Relaxed structures from a DFT study of B on O's site in La2O3 (P-3m1)

They can include metastable forms and reference structures, such as a clean host or a free molecule. Learned potentials proposed many of the starting structures, and made any amorphous part.

A periodic cell (BLa48O71, charge +3), relaxed in r2SCAN:
120
Lattice="-11.8058 -6.8161 0 0 -13.6322 0 -7.8705 0 12.2532" pbc="T T T"
O -7.864 -13.607 0.026
B -0.157 -13.298 0
O -9.827 -10.225 0.008
O -2.048 -10.062 0.008
O -3.923 -6.779 0.005
O -5.886 -3.391 0.021
O -9.826 -16.881 0.085
O -5.856 -10.238 0.106
O -1.955 -3.424 0.087
O -1.206 -12.954 0.88
La -4.007 -11.267 1.421
La -11.635 -17.843 1.524
La -5.909 -14.747 1.528
La -11.796 -11.361 1.54
La -7.855 -11.342 1.529
La -5.9 -7.942 1.519
La -3.96 -4.574 1.542
La -2.018 -1.417 1.517
La -9.753 -14.693 1.551
La -9.804 -7.992 1.569
La -2.007 -7.895 1.551
La -7.826 -4.509 1.562
O -9.858 -5.636 2.096
O -7.838 -15.896 2.224
O -11.786 -15.698 2.233
O -9.828 -12.45 2.194
O -5.872 -12.459 2.165
O -11.79 -9.107 2.208
O -7.851 -9.081 2.185
O -3.948 -9.069 2.191
O -5.911 -5.683 2.208
O -1.967 -5.651 2.213
O -4.007 -2.312 2.217
O -3.729 -11.438 3.777
O -11.91 -18.138 3.88
O -13.8 -7.83 3.889
O -13.788 -14.74 4.023
O -9.793 -14.741 4.001
O -5.9 -14.729 3.992
O -7.83 -11.36 4.006
O -11.809 -11.329 3.995
O -5.886 -7.955 3.965
O -9.828 -7.918 3.962
O -7.889 -4.559 4.007
O -3.941 -4.534 4.016
La -9.844 -12.47 4.612
La -5.801 -12.467 4.56
La -7.856 -9.062 4.608
La -3.918 -9.101 4.618
La -11.82 -9.038 4.635
La -9.903 -5.65 4.596
La -7.856 -15.898 4.664
La -11.786 -15.836 4.675
La -13.776 -12.464 4.651
La -5.891 -5.702 4.655
La -3.949 -2.253 4.651
La -13.737 -19.293 4.884
O -9.899 -17.046 6.114
O -5.838 -10.274 6.106
O -9.783 -10.196 6.137
O -13.742 -10.13 6.113
O -11.799 -6.765 6.061
O -3.979 -6.848 6.147
O -15.749 -20.352 6.152
O -13.806 -17.046 6.156
O -11.734 -13.602 6.157
O -7.862 -13.597 6.214
O -7.854 -6.918 6.203
O -5.899 -3.361 6.15
La -7.849 -11.387 7.4
La -13.799 -14.745 7.634
La -15.778 -11.343 7.623
La -11.824 -11.301 7.608
La -7.874 -4.549 7.615
La -5.912 -1.099 7.644
La -15.743 -18.139 7.693
La -9.834 -14.688 7.687
La -9.764 -7.972 7.655
La -5.909 -7.959 7.673
La -13.769 -7.948 7.683
La -11.754 -4.496 7.675
O -13.792 -12.474 8.238
O -15.753 -15.879 8.332
O -11.792 -15.848 8.32
O -15.738 -9.066 8.289
O -11.768 -9.031 8.276
O -13.738 -5.66 8.281
O -9.824 -5.684 8.292
O -5.917 -5.679 8.288
O -7.889 -2.26 8.282
O -9.784 -12.369 8.395
O -5.969 -12.417 8.425
O -7.843 -9.291 8.472
O -11.963 -11.254 10.041
O -15.644 -18.125 10.11
O -17.726 -14.741 10.105
O -13.791 -14.744 10.072
O -15.769 -11.341 10.066
O -17.675 -7.987 10.069
O -13.768 -7.937 10.102
O -9.785 -7.919 10.077
O -11.763 -4.499 10.095
O -7.872 -4.541 10.061
O -9.838 -14.713 10.184
La -11.847 -15.881 10.741
La -17.723 -12.474 10.746
La -13.86 -12.494 10.719
La -15.722 -9.104 10.744
La -11.776 -9.003 10.734
La -9.815 -5.664 10.749
La -7.839 -2.314 10.689
La -17.413 -19.421 10.786
La -15.74 -15.864 10.774
La -10.181 -12.46 10.755
La -7.862 -8.97 10.838
La -13.693 -5.657 10.752
O -7.83 -12.202 11.381
O -11.911 -13.55 12.202
O -15.701 -6.823 12.217
O -7.873 -6.836 12.172

A periodic cell (BLa48O71, charge -2, atomic moments summing to 0.5 μB), relaxed in r2SCAN:
120
Lattice="-11.8058 -6.8161 0 0 -13.6322 0 -7.8705 0 12.2532" pbc="T T T"
O -5.903 -10.224 0
O -2.01 -10.173 0.005
O -7.803 -6.807 0.006
O -3.935 -6.817 0.005
O 0 -6.816 0
O -1.993 -3.467 0.009
O -5.903 -3.408 0
B 0 0 0.001
La -11.814 -18.191 1.549
La -9.844 -14.774 1.511
La -5.897 -14.77 1.511
La -11.804 -11.353 1.526
La -7.872 -11.354 1.512
La -3.929 -11.366 1.525
La -1.972 -7.961 1.507
La -5.908 -7.944 1.505
La -7.877 -4.546 1.526
La -3.926 -4.543 1.507
La -9.844 -7.941 1.551
La -1.952 -1.138 1.55
O -11.81 -15.864 2.192
O -7.87 -15.899 2.181
O -9.835 -12.501 2.182
O -5.909 -12.498 2.181
O -7.831 -9.107 2.193
O -3.945 -9.093 2.176
O -5.9 -5.67 2.176
O -1.959 -5.687 2.176
O -3.97 -2.295 2.193
O -2.016 -12.479 2.285
O -11.795 -9.141 2.287
O -9.796 -5.647 2.285
O -11.817 -18.17 4.049
O -13.791 -14.778 3.958
O -9.839 -14.775 3.972
O -5.897 -14.766 3.971
O -11.802 -11.396 3.988
O -7.877 -11.358 3.972
O -3.969 -11.347 3.987
O -13.772 -7.964 4.05
O -9.828 -7.944 4.05
O -5.903 -7.933 3.958
O -3.918 -4.554 3.959
O -7.841 -4.521 3.988
La -11.819 -15.897 4.626
La -7.866 -15.893 4.628
La -13.769 -12.513 4.622
La -9.831 -12.506 4.628
La -5.916 -12.499 4.628
La -7.859 -9.082 4.625
La -3.953 -9.085 4.621
La -5.891 -5.669 4.621
La -3.935 -2.286 4.626
La -13.796 -19.311 4.654
La -11.794 -9.108 4.655
La -9.826 -5.66 4.654
O -13.815 -17.023 6.141
O -11.842 -13.658 6.112
O -7.871 -13.632 6.073
O -13.768 -10.268 6.142
O -9.839 -10.224 6.127
O -5.909 -10.18 6.111
O -7.834 -6.79 6.141
O -3.936 -6.816 6.127
O -9.838 -3.408 6.127
O -5.862 -3.426 6.112
O -3.935 0 6.127
O -11.806 -6.816 6.18
La -15.742 -18.162 7.628
La -13.785 -14.78 7.632
La -9.85 -14.788 7.6
La -15.725 -11.363 7.632
La -11.819 -11.367 7.629
La -7.882 -11.341 7.599
La -13.761 -7.95 7.625
La -9.845 -7.942 7.625
La -5.908 -7.935 7.632
La -11.81 -4.555 7.625
La -7.858 -4.551 7.629
La -5.88 -1.137 7.599
O -9.849 -12.504 8.204
O -5.904 -12.484 8.204
O -7.859 -2.278 8.205
O -15.759 -15.894 8.295
O -11.835 -15.927 8.266
O -13.775 -12.516 8.295
O -15.707 -9.101 8.265
O -11.799 -9.091 8.282
O -7.875 -9.052 8.265
O -13.779 -5.683 8.282
O -9.837 -5.673 8.283
O -5.885 -5.67 8.296
O -9.88 -14.801 9.969
O -7.881 -11.308 9.967
O -17.66 -7.97 9.969
O -15.707 -18.152 10.061
O -17.717 -14.761 10.078
O -13.777 -14.778 10.077
O -15.732 -11.356 10.077
O -11.846 -11.342 10.061
O -13.768 -7.95 10.072
O -9.842 -7.947 10.072
O -7.867 -4.584 10.063
O -11.807 -4.549 10.073
La -17.724 -19.311 10.704
La -15.751 -15.905 10.747
La -11.8 -15.901 10.727
La -17.705 -12.487 10.748
La -13.769 -12.503 10.748
La -9.833 -12.508 10.703
La -15.748 -9.082 10.727
La -11.804 -9.095 10.742
La -7.872 -9.096 10.727
La -13.78 -5.677 10.742
La -9.833 -5.675 10.744
La -7.863 -2.258 10.706
O -17.685 -16.98 12.246
O -15.743 -13.631 12.249
O -11.874 -13.641 12.248
O -17.666 -10.275 12.248

A periodic cell (BLa48O71, atomic moments summing to 1.6 μB), relaxed in r2SCAN:
120
Lattice="-11.8058 -6.8161 0 0 -13.6322 0 -7.8705 0 12.2532" pbc="T T T"
O -7.87 -13.633 0.003
O -3.944 -13.633 -0.001
O -5.902 -10.225 0
O -1.974 -10.217 0.002
O -7.859 -6.815 0.001
O 0.001 -6.817 0
O -5.902 -3.409 0
B 0.001 0 0
La -9.835 -14.752 1.513
La -5.918 -14.774 1.514
La -7.857 -11.37 1.513
La -3.917 -11.366 1.515
La -11.809 -11.344 1.515
La -5.889 -7.956 1.506
La -1.97 -7.94 1.507
La -7.883 -4.557 1.516
La -3.943 -4.552 1.507
La -11.809 -18.108 1.584
La -9.776 -7.984 1.583
La -2.023 -1.172 1.583
O -11.804 -15.859 2.197
O -7.88 -15.909 2.172
O -9.836 -12.486 2.173
O -5.893 -12.502 2.172
O -1.966 -12.502 2.217
O -11.801 -9.086 2.216
O -7.83 -9.112 2.197
O -3.928 -9.091 2.166
O -9.842 -5.679 2.217
O -5.907 -5.684 2.166
O -1.968 -5.674 2.166
O -3.974 -2.293 2.195
O -11.81 -18.147 3.999
O -13.78 -14.762 3.956
O -9.833 -14.758 3.97
O -5.914 -14.769 3.969
O -11.806 -11.362 3.969
O -7.863 -11.37 3.97
O -3.934 -11.359 3.969
O -13.796 -7.973 3.998
O -9.809 -7.964 3.998
O -5.892 -7.949 3.955
O -3.936 -4.553 3.956
O -7.869 -4.545 3.969
La -13.775 -19.318 4.634
La -11.81 -15.875 4.647
La -7.878 -15.908 4.622
La -13.779 -12.497 4.615
La -9.836 -12.488 4.623
La -5.894 -12.5 4.622
La -11.799 -9.089 4.632
La -7.84 -9.099 4.646
La -3.931 -9.084 4.615
La -9.84 -5.676 4.634
La -5.899 -5.685 4.615
La -3.959 -2.292 4.646
O -13.786 -17.03 6.135
O -11.822 -13.64 6.119
O -7.87 -13.633 6.137
O -13.775 -10.242 6.135
O -9.837 -10.225 6.127
O -5.899 -10.207 6.118
O -11.805 -6.818 6.116
O -7.853 -6.811 6.134
O -3.935 -6.817 6.127
O -9.838 -3.409 6.126
O -5.889 -3.42 6.117
O -3.935 -0.001 6.126
La -15.716 -18.159 7.607
La -13.776 -14.765 7.638
La -9.835 -14.774 7.619
La -15.743 -11.366 7.638
La -11.834 -11.351 7.606
La -7.875 -11.361 7.62
La -13.78 -7.95 7.632
La -9.838 -7.962 7.63
La -5.895 -7.953 7.639
La -7.865 -4.575 7.606
La -11.797 -4.543 7.631
La -5.9 -1.132 7.619
O -15.738 -15.897 8.298
O -11.806 -15.905 8.284
O -13.783 -12.501 8.298
O -9.866 -12.486 8.255
O -5.879 -12.477 8.255
O -15.741 -9.091 8.284
O -11.812 -9.08 8.284
O -7.868 -9.088 8.284
O -13.76 -5.682 8.283
O -9.842 -5.692 8.283
O -5.895 -5.687 8.297
O -7.865 -2.303 8.254
O -9.834 -14.77 10.036
O -7.874 -11.363 10.037
O -17.709 -7.948 10.036
O -15.7 -18.157 10.057
O -17.706 -14.776 10.087
O -13.768 -14.766 10.088
O -15.747 -11.358 10.086
O -11.845 -11.337 10.057
O -9.839 -7.964 10.081
O -13.781 -7.948 10.081
O -7.871 -4.59 10.056
O -11.795 -4.541 10.08
La -17.652 -19.276 10.67
La -15.731 -15.898 10.748
La -11.792 -15.893 10.737
La -17.705 -12.51 10.746
La -13.786 -12.494 10.747
La -9.898 -12.466 10.671
La -15.758 -9.084 10.738
La -11.818 -9.079 10.74
La -7.865 -9.105 10.738
La -13.757 -5.676 10.739
La -9.839 -5.697 10.739
La -7.867 -2.34 10.669
O -17.705 -17.031 12.252
O -17.7 -10.233 12.252
O -11.805 -6.816 12.25
O -9.841 -3.42 12.252

A periodic cell (BLa48O71, charge +2, atomic moments summing to 0.5 μB), relaxed in r2SCAN:
120
Lattice="-11.8058 -6.8161 0 0 -13.6322 0 -7.8705 0 12.2532" pbc="T T T"
O -9.804 -17.003 0.032
O -9.776 -10.271 0.014
O -1.966 -10.178 0.027
O -7.804 -6.825 0.02
O -5.958 -3.443 0.039
B -11.658 -6.739 0.165
O -10.672 -6.179 0.848
La -9.677 -8.287 1.449
La -7.791 -4.516 1.352
La -11.997 -17.891 1.454
La -9.794 -14.768 1.485
La -5.893 -14.787 1.486
La -7.809 -11.461 1.493
La -11.799 -11.4 1.491
La -3.945 -11.361 1.495
La -5.874 -7.95 1.472
La -2.009 -7.886 1.487
La -3.935 -4.544 1.475
La -2.029 -1.184 1.528
O -7.838 -15.933 2.133
O -1.963 -12.495 2.138
O -11.788 -9.115 2.132
O -3.924 -9.088 2.15
O -5.894 -5.664 2.117
O -11.819 -15.742 2.182
O -9.817 -12.509 2.152
O -5.857 -12.537 2.17
O -7.732 -9.213 2.177
O -1.972 -5.652 2.155
O -3.94 -2.288 2.156
O -8.055 -4.67 3.717
O -11.68 -18.179 3.813
O -9.769 -7.87 3.808
O -5.907 -14.801 3.95
O -11.784 -11.359 3.943
O -13.769 -7.969 3.927
O -5.888 -7.933 3.928
O -3.951 -4.55 3.931
O -13.78 -14.754 3.957
O -9.791 -14.784 3.951
O -7.843 -11.404 3.965
O -3.9 -11.363 3.95
La -5.946 -5.674 4.541
La -13.715 -19.311 4.553
La -7.869 -15.987 4.552
La -11.787 -15.875 4.608
La -13.777 -12.481 4.596
La -9.821 -12.507 4.593
La -5.864 -12.526 4.609
La -11.762 -9.071 4.553
La -7.825 -9.111 4.606
La -3.93 -9.078 4.586
La -3.935 -2.289 4.61
La -9.85 -5.706 4.82
O -11.769 -6.813 6.039
O -5.991 -3.489 6.025
O -13.687 -17.076 6.083
O -11.78 -13.664 6.084
O -13.762 -10.224 6.088
O -9.808 -10.156 6.062
O -5.894 -10.196 6.082
O -15.707 -6.827 6.085
O -7.88 -6.785 6.095
O -3.949 -6.799 6.106
O -9.797 -3.468 6.091
O -7.839 -13.654 6.158
La -15.666 -18.169 7.543
La -13.727 -14.759 7.586
La -9.792 -14.75 7.581
La -15.74 -11.402 7.585
La -7.837 -11.363 7.588
La -11.814 -11.335 7.558
La -13.781 -7.968 7.57
La -9.82 -7.992 7.64
La -5.858 -7.958 7.581
La -7.836 -4.573 7.623
La -11.792 -4.523 7.645
La -5.918 -1.125 7.586
O -15.694 -15.904 8.229
O -13.756 -12.498 8.238
O -9.835 -12.464 8.215
O -5.835 -12.473 8.216
O -15.765 -9.105 8.225
O -11.754 -15.889 8.27
O -11.807 -9.079 8.251
O -7.837 -9.101 8.272
O -13.736 -5.701 8.253
O -9.835 -5.703 8.256
O -5.88 -5.705 8.281
O -7.849 -2.3 8.261
O -15.658 -18.149 10.027
O -17.669 -14.787 10.044
O -13.733 -14.77 10.042
O -9.786 -14.737 10.041
O -15.727 -11.37 10.037
O -11.813 -11.338 10.013
O -13.78 -7.967 10.028
O -7.832 -11.396 10.073
O -9.821 -7.982 10.063
O -17.715 -7.921 10.077
O -7.843 -4.585 10.055
O -11.793 -4.528 10.075
La -17.57 -19.248 10.606
La -9.893 -12.465 10.638
La -15.689 -15.869 10.68
La -11.75 -15.876 10.705
La -17.682 -12.524 10.716
La -13.757 -12.489 10.695
La -15.717 -9.113 10.658
La -11.817 -9.088 10.705
La -7.832 -9.071 10.684
La -13.718 -5.708 10.692
La -9.82 -5.699 10.71
La -7.875 -2.35 10.66
O -15.701 -13.645 12.234
O -11.79 -13.649 12.207
O -13.732 -10.26 12.191
O -11.793 -6.819 12.216
O -7.866 -6.79 12.193
O -9.839 -3.41 12.205

A periodic cell (BLa48O71, charge +5), relaxed in r2SCAN:
120
Lattice="-11.8058 -6.8161 0 0 -13.6322 0 -7.8705 0 12.2532" pbc="T T T"
O -6.01 -17.065 0.04
O -7.865 -13.623 0.025
O -11.773 -13.509 0.04
O -5.813 -10.297 0.041
O -9.843 -16.912 0.106
O -4.029 -13.693 0.108
O -9.723 -10.266 0.103
O -1.935 -10.119 0.103
O -7.795 -6.878 0.1
O -2.06 -3.424 0.101
O -1.186 -12.935 0.836
O -11.803 -8.184 0.839
B -11.802 -6.809 0.842
O -10.609 -6.122 0.831
La -11.794 -17.697 1.372
La -11.794 -11.448 1.39
La -4.019 -11.308 1.392
La -9.427 -8.183 1.371
La -7.784 -4.48 1.389
La -2.375 -1.359 1.373
La -9.778 -14.683 1.543
La -5.992 -14.749 1.544
La -7.825 -11.436 1.544
La -5.819 -7.943 1.531
La -2.002 -7.876 1.53
La -3.968 -4.604 1.53
O -7.883 -15.925 2.203
O -9.849 -12.457 2.202
O -5.863 -12.488 2.203
O -3.914 -9.101 2.174
O -5.924 -5.673 2.174
O -1.951 -5.647 2.174
O -11.794 -15.635 2.265
O -7.643 -9.214 2.265
O -4.16 -2.389 2.267
O -11.798 -18.211 3.695
O -3.715 -11.465 3.737
O -11.809 -11.11 3.737
O -13.734 -7.918 3.695
O -9.873 -7.924 3.693
O -8.072 -4.664 3.736
O -13.792 -14.728 4.024
O -9.803 -14.723 4.043
O -5.944 -14.75 4.043
O -7.85 -11.394 4.044
O -5.858 -7.938 4.023
O -3.947 -4.573 4.024
La -7.903 -15.971 4.604
La -11.792 -15.871 4.637
La -5.813 -12.479 4.603
La -13.735 -12.426 4.586
La -9.88 -12.416 4.604
La -7.848 -9.096 4.636
La -3.895 -9.139 4.585
La -5.969 -5.673 4.587
La -3.956 -2.271 4.638
La -13.709 -19.335 4.739
La -11.805 -9.013 4.735
La -9.888 -5.707 4.737
O -11.8 -6.809 6.029
O -13.716 -17.152 6.069
O -11.798 -13.49 6.072
O -5.781 -10.282 6.071
O -13.69 -10.112 6.067
O -9.921 -10.109 6.054
O -15.604 -6.783 6.054
O -7.997 -6.796 6.064
O -9.878 -3.526 6.054
O -6.016 -3.464 6.069
O -15.734 -13.625 6.228
O -7.867 -13.625 6.293
La -15.69 -18.167 7.636
La -13.783 -14.691 7.581
La -9.803 -14.679 7.612
La -15.786 -11.402 7.581
La -7.815 -11.415 7.611
La -11.825 -11.312 7.636
La -5.829 -7.962 7.58
La -7.889 -4.574 7.636
La -5.981 -1.14 7.613
La -13.805 -7.959 7.667
La -9.801 -7.97 7.669
La -11.795 -4.496 7.668
O -15.694 -15.906 8.274
O -11.774 -15.838 8.255
O -5.848 -12.512 8.287
O -13.779 -12.446 8.273
O -9.837 -12.429 8.289
O -15.799 -9.088 8.252
O -7.826 -9.131 8.254
O -11.802 -9.04 8.312
O -13.733 -5.691 8.311
O -9.866 -5.694 8.311
O -5.929 -5.701 8.272
O -7.913 -2.296 8.289
O -17.679 -14.771 10.043
O -13.769 -14.733 10.044
O -15.757 -11.366 10.041
O -15.699 -18.158 10.113
O -11.827 -11.323 10.114
O -13.801 -7.969 10.098
O -9.794 -7.96 10.099
O -7.877 -4.572 10.113
O -11.806 -4.495 10.098
O -9.801 -14.702 10.192
O -7.834 -11.408 10.191
O -17.77 -7.942 10.191
La -17.598 -19.279 10.692
La -15.707 -15.866 10.714
La -11.841 -15.869 10.657
La -17.691 -12.525 10.712
La -13.807 -12.479 10.714
La -9.907 -12.407 10.694
La -15.74 -9.127 10.654
La -7.822 -9.058 10.655
La -11.805 -9.041 10.735
La -13.733 -5.685 10.733
La -9.865 -5.696 10.735
La -7.899 -2.367 10.694
O -11.801 -6.807 12.25

A periodic cell (BLa48O71, charge +4, atomic moments summing to 0.4 μB), relaxed in r2SCAN:
120
Lattice="-11.8058 -6.8161 0 0 -13.6322 0 -7.8705 0 12.2532" pbc="T T T"
O -5.814 -10.282 0.002
O -9.73 -10.161 0.013
O -1.848 -10.147 0
O -7.832 -6.827 -0.001
O -4.112 -13.735 0.066
O -2.135 -3.465 0.056
O -10.896 -6.27 0.239
B -12.007 -6.913 0.679
O -1.337 -12.979 0.909
O -11.924 -8.272 0.901
La -11.809 -11.399 1.329
La -3.998 -11.328 1.324
La -11.687 -17.82 1.359
La -9.495 -8.004 1.365
La -5.817 -7.955 1.447
La -1.954 -7.905 1.447
La -7.774 -4.471 1.43
La -2.478 -1.414 1.354
La -9.805 -14.66 1.461
La -6.027 -14.718 1.494
La -7.841 -11.362 1.461
La -3.962 -4.645 1.479
O -9.855 -12.419 2.109
O -5.879 -12.447 2.138
O -3.891 -9.113 2.077
O -5.921 -5.701 2.131
O -1.927 -5.666 2.11
O -7.92 -15.894 2.159
O -11.772 -15.711 2.169
O -7.702 -9.134 2.169
O -4.254 -2.435 2.246
O -11.832 -18.208 3.691
O -3.715 -11.468 3.674
O -11.815 -11.098 3.672
O -13.781 -7.952 3.669
O -9.889 -7.941 3.695
O -7.917 -4.563 3.84
O -13.769 -14.734 3.933
O -9.835 -14.686 3.947
O -5.837 -7.952 3.926
O -5.959 -14.707 4.003
O -7.854 -11.357 3.96
O -3.917 -4.586 3.969
La -13.714 -12.432 4.526
La -9.881 -12.397 4.528
La -5.82 -12.445 4.534
La -3.88 -9.138 4.506
La -11.786 -15.881 4.564
La -7.918 -15.903 4.577
La -7.842 -9.068 4.561
La -9.843 -5.674 4.6
La -5.919 -5.684 4.56
La -3.993 -2.281 4.61
La -13.711 -19.362 4.676
La -11.817 -9.005 4.69
O -13.724 -17.13 6.009
O -9.893 -17.094 5.991
O -11.798 -13.463 6.016
O -5.771 -10.241 5.965
O -13.685 -10.127 6.036
O -9.928 -10.131 6.017
O -15.591 -6.791 5.995
O -11.8 -6.814 5.969
O -7.95 -6.815 5.995
O -5.934 -3.407 6.054
O -15.717 -13.617 6.157
O -7.923 -13.607 6.201
La -15.659 -18.137 7.534
La -13.787 -14.682 7.526
La -15.76 -11.376 7.54
La -7.836 -11.389 7.521
La -5.831 -7.948 7.518
La -5.949 -1.13 7.53
La -9.804 -14.671 7.568
La -11.818 -11.307 7.587
La -13.789 -7.95 7.625
La -9.801 -7.941 7.59
La -11.773 -4.488 7.585
La -7.876 -4.549 7.563
O -5.835 -12.479 8.129
O -15.699 -15.88 8.202
O -11.776 -15.827 8.197
O -13.768 -12.439 8.238
O -9.843 -12.426 8.247
O -15.769 -9.076 8.202
O -7.829 -9.098 8.165
O -13.711 -5.682 8.225
O -9.835 -5.67 8.243
O -5.925 -5.678 8.21
O -7.906 -2.282 8.216
O -11.788 -9.037 8.268
O -15.65 -18.125 9.967
O -17.683 -14.754 9.983
O -13.776 -14.723 9.972
O -15.754 -11.351 10.002
O -7.822 -11.37 10.001
O -17.742 -7.929 10.01
O -9.79 -7.936 10.035
O -11.795 -4.49 10.009
O -11.801 -11.324 10.096
O -13.789 -7.952 10.059
O -7.867 -4.531 10.061
O -9.78 -14.684 10.176
La -17.567 -19.245 10.531
La -11.851 -15.868 10.604
La -9.847 -12.366 10.648
La -15.753 -9.099 10.614
La -7.825 -9.071 10.591
La -7.845 -2.322 10.636
La -15.703 -15.872 10.654
La -17.686 -12.514 10.652
La -13.802 -12.479 10.666
La -11.793 -9.023 10.674
La -13.731 -5.652 10.668
La -9.86 -5.668 10.672
O -13.87 -17.052 12.173
O -17.7 -16.948 12.242
O -15.74 -13.606 12.22
O -19.638 -13.491 12.238
O -11.787 -6.798 12.192

A periodic cell (BLa24O35, charge +5), relaxed in HSE06:
60
Lattice="7.8705 0 -6.1266 -3.9353 6.8161 -6.1266 3.9353 6.8161 6.1266" pbc="T T T"
B 3.936 6.815 -11.367
O 2.009 5.694 -8.527
O 5.871 5.71 -8.526
O 3.925 9.046 -8.526
La 3.926 4.639 -7.491
La 2.052 7.91 -7.493
La 5.827 7.9 -7.495
O 2.211 3.471 -6.069
O 3.937 6.817 -6.13
O 7.692 6.995 -6.069
O 1.904 9.98 -6.069
O 5.881 3.624 -6.001
O 0.196 6.727 -6.002
O 5.727 10.097 -6.001
O 6.689 0.705 -5.24
O -2.735 7.486 -5.24
O 7.852 12.257 -5.235
La 7.9 2.74 -4.765
La -1.574 5.424 -4.764
La 5.484 12.287 -4.765
La 3.868 2.364 -4.628
La 7.829 8.985 -4.629
La 0.111 9.101 -4.629
La 2.044 5.662 -4.463
La 5.88 5.756 -4.46
La 3.881 9.03 -4.458
O 0.196 4.379 -3.824
O 3.966 4.552 -3.809
O 7.915 4.796 -3.825
O 1.959 7.921 -3.809
O 5.883 7.976 -3.811
O 3.695 11.273 -3.825
O 4.137 2.17 -2.27
O -0.187 8.967 -2.269
O 7.857 9.315 -2.271
O 1.975 5.674 -1.988
O 5.906 5.689 -1.988
O 3.927 9.086 -1.987
O -0.021 2.206 -1.891
O 9.907 5.698 -1.89
O 1.92 12.548 -1.889
La 2.102 1.215 -1.496
La 7.852 4.494 -1.511
La -0.034 4.588 -1.511
La 9.705 8.032 -1.496
La -0.001 11.208 -1.496
La 3.991 11.37 -1.513
La 3.976 4.51 -1.441
La 1.919 7.935 -1.441
La 5.913 8.002 -1.443
O 2.042 3.451 0.188
O 3.936 6.816 0.216
O 7.796 6.859 0.189
O 1.969 10.141 0.188
La 2.09 5.715 1.606
La 5.812 5.769 1.608
La 3.904 8.965 1.608
O 3.979 4.5 2.255
O 1.908 7.936 2.255
O 5.92 8.012 2.254

A periodic cell (BLa24O35, charge +4, net moment 1 μB), relaxed in HSE06:
60
Lattice="7.8705 0 -6.1266 -3.9353 6.8161 -6.1266 3.9353 6.8161 6.1266" pbc="T T T"
B 3.808 6.74 -11.49
O 1.973 5.69 -8.486
O 5.854 5.687 -8.428
O 3.891 9.029 -8.448
La 3.902 4.653 -7.472
La 5.866 7.931 -7.535
La 2.027 7.909 -7.417
O 2.197 3.481 -6.055
O 3.916 6.796 -6.095
O 1.898 10.023 -6.1
O 5.895 3.569 -6.014
O 0.169 6.752 -5.993
O 7.763 6.925 -6.03
O 5.682 10.132 -5.969
O -2.9 7.378 -5.65
O 6.599 0.679 -5.224
O 7.775 12.194 -5.151
La 3.915 2.359 -4.653
La 8.018 2.6 -4.652
La 7.823 8.993 -4.654
La 5.428 12.278 -4.703
La -1.614 5.581 -4.646
La 5.917 5.714 -4.494
La 3.91 9.009 -4.461
La 0.114 9.119 -4.501
La 2.042 5.656 -4.437
O 0.165 4.447 -3.807
O 3.977 4.542 -3.828
O 7.936 4.718 -3.833
O 1.974 7.915 -3.783
O 5.92 7.952 -3.831
O 3.654 11.233 -3.808
O 4.185 2.162 -2.324
O 7.862 9.325 -2.288
O -0.036 9.056 -2.065
O -0.016 2.225 -2.013
O 1.999 5.651 -1.98
O 5.914 5.686 -2.029
O 3.965 9.065 -1.988
O 1.927 12.583 -2.016
O 9.906 5.745 -1.907
La 2.12 1.24 -1.563
La 7.854 4.506 -1.497
La -0.015 4.559 -1.463
La 9.739 8.076 -1.524
La 0.037 11.288 -1.466
La 3.925 11.36 -1.47
La 4.003 4.486 -1.439
La 1.984 7.91 -1.398
La 5.938 7.984 -1.446
O 2.037 3.414 0.146
O 3.933 6.808 0.201
O 7.757 6.811 0.164
O 2.077 10.275 0.173
La 2.064 5.729 1.603
La 5.791 5.778 1.6
La 3.915 9.043 1.584
O 1.907 7.97 2.209
O 5.932 8.046 2.193
O 3.945 4.52 2.28

A periodic cell (BLa24O35, charge +3), relaxed in HSE06:
60
Lattice="7.8705 0 -6.1266 -3.9353 6.8161 -6.1266 3.9353 6.8161 6.1266" pbc="T T T"
O 1.956 5.796 -8.444
O 3.867 9.118 -8.377
O 5.929 5.732 -8.279
La 3.927 4.638 -7.679
La 5.876 7.988 -7.665
La 2.056 7.938 -7.404
B 7.773 0.334 -6.17
O 0.047 6.74 -6.183
O 3.915 6.829 -6.183
O 5.761 3.553 -6.13
O 5.896 10.157 -6.05
O 1.927 3.459 -6.039
O 6.72 0.662 -5.292
La 3.787 2.376 -4.72
La 5.873 12.214 -4.675
La 8.096 2.56 -4.623
La 5.827 5.672 -4.61
La 3.911 9.049 -4.585
La 0.021 9.145 -4.575
La 7.842 9.079 -4.623
La -1.898 5.61 -4.539
La 1.889 5.613 -4.524
O 1.938 7.912 -3.985
O 5.879 7.915 -3.983
O -1.959 7.967 -4.016
O 3.86 11.323 -4.018
O 7.916 11.343 -3.991
O 3.861 4.552 -3.935
O 7.906 4.724 -3.918
O -0.008 4.337 -3.721
O 4.194 2.169 -2.389
O 5.842 5.647 -2.156
O -0.017 9.095 -2.176
O 3.908 9.089 -2.168
O 7.695 9.183 -2.201
O 2.019 12.493 -2.233
O 1.947 5.667 -2.138
O 9.844 5.734 -1.988
La 1.93 7.929 -1.553
La 5.828 7.912 -1.576
La 3.955 11.372 -1.587
La 2.301 1.026 -1.543
La 3.927 4.477 -1.517
La 7.814 4.569 -1.514
La 9.507 8.014 -1.457
La 0.063 11.342 -1.546
La -0.004 4.68 -1.369
O 0.092 1.434 -0.904
O 0.049 6.804 -0.078
O 5.823 3.355 -0.017
O 7.71 6.948 -0.03
O 2.046 10.253 -0.009
O 2.044 3.515 0.062
O 3.894 6.861 0.06
La 3.892 9.095 1.279
La 5.873 5.751 1.494
La 2.045 5.811 1.596
O 3.939 4.592 2.211
O 5.811 8.067 2.245
O 2.009 8.076 2.294
